Relaxed structures: Ni2MnSn

In Ni2MnSn, every Sn atom was replaced by Ge or In. Each began in the structure of Ni2MnSn, and the atoms and the lattice relaxed within its symmetry.

Ni2MnGe (Fm-3m), held on the lattice of Ni2MnSn, spin-polarized, relaxed in PBE:
{"group": "Fm-3m", "cell": {"a": 6.058}, "sites": [["Ge", "4b", 0, 0, 0.5], ["Mn", "4a", 0, 0, 0], ["Ni", "8c", 0.25, 0.25, 0.25]]}
